Relaxed structures: Mo2S3Se

In Mo2S3Se, every Mo atom was replaced by Ti, W or Re. Each began in the structure of Mo2S3Se, and the atoms and the lattice relaxed within its symmetry.

Mo2S3Se (P3m1), relaxed in PBE+rVV10L (VASP):
{"group": "P3m1", "cell": {"a": 3.201, "c": 12.709}, "sites": [["Mo", "1b", "1/3", "2/3", 0.7526], ["Mo", "1c", "2/3", "1/3", 0.2426], ["S", "1b", "1/3", "2/3", 0.1213], ["S", "1c", "2/3", "1/3", 0.6303], ["S", "1c", "2/3", "1/3", 0.875], ["Se", "1b", "1/3", "2/3", 0.3783]]}

Ti2S3Se (P3m1), relaxed in PBE+rVV10L (VASP):
{"group": "P3m1", "cell": {"a": 3.368, "c": 12.337}, "sites": [["S", "1b", "1/3", "2/3", 0.1236], ["S", "1c", "2/3", "1/3", 0.6316], ["S", "1c", "2/3", "1/3", 0.8744], ["Se", "1b", "1/3", "2/3", 0.3778], ["Ti", "1b", "1/3", "2/3", 0.753], ["Ti", "1c", "2/3", "1/3", 0.2396]]}

W2S3Se (P3m1), relaxed in PBE+rVV10L (VASP):
{"group": "P3m1", "cell": {"a": 3.201, "c": 12.784}, "sites": [["S", "1b", "1/3", "2/3", 0.1214], ["S", "1c", "2/3", "1/3", 0.6302], ["S", "1c", "2/3", "1/3", 0.8748], ["Se", "1b", "1/3", "2/3", 0.3783], ["W", "1b", "1/3", "2/3", 0.7525], ["W", "1c", "2/3", "1/3", 0.2428]]}

Re2S3Se (P3m1), unstable to distortion according to a learned potential, relaxed in PBE+rVV10L (VASP):
{"group": "P3m1", "cell": {"a": 3.179, "c": 12.496}, "sites": [["Re", "1b", "1/3", "2/3", 0.7514], ["Re", "1c", "2/3", "1/3", 0.2406], ["S", "1b", "1/3", "2/3", 0.1208], ["S", "1c", "2/3", "1/3", 0.6255], ["S", "1c", "2/3", "1/3", 0.8742], ["Se", "1b", "1/3", "2/3", 0.3874]]}

Ti2S3Se (P3m1), held on the lattice of Mo2S3Se, relaxed in PBE+rVV10L (VASP):
{"group": "P3m1", "cell": {"a": 3.201, "c": 12.713}, "sites": [["S", "1b", "1/3", "2/3", 0.1211], ["S", "1c", "2/3", "1/3", 0.633], ["S", "1c", "2/3", "1/3", 0.8757], ["Se", "1b", "1/3", "2/3", 0.3778], ["Ti", "1b", "1/3", "2/3", 0.7544], ["Ti", "1c", "2/3", "1/3", 0.2379]]}
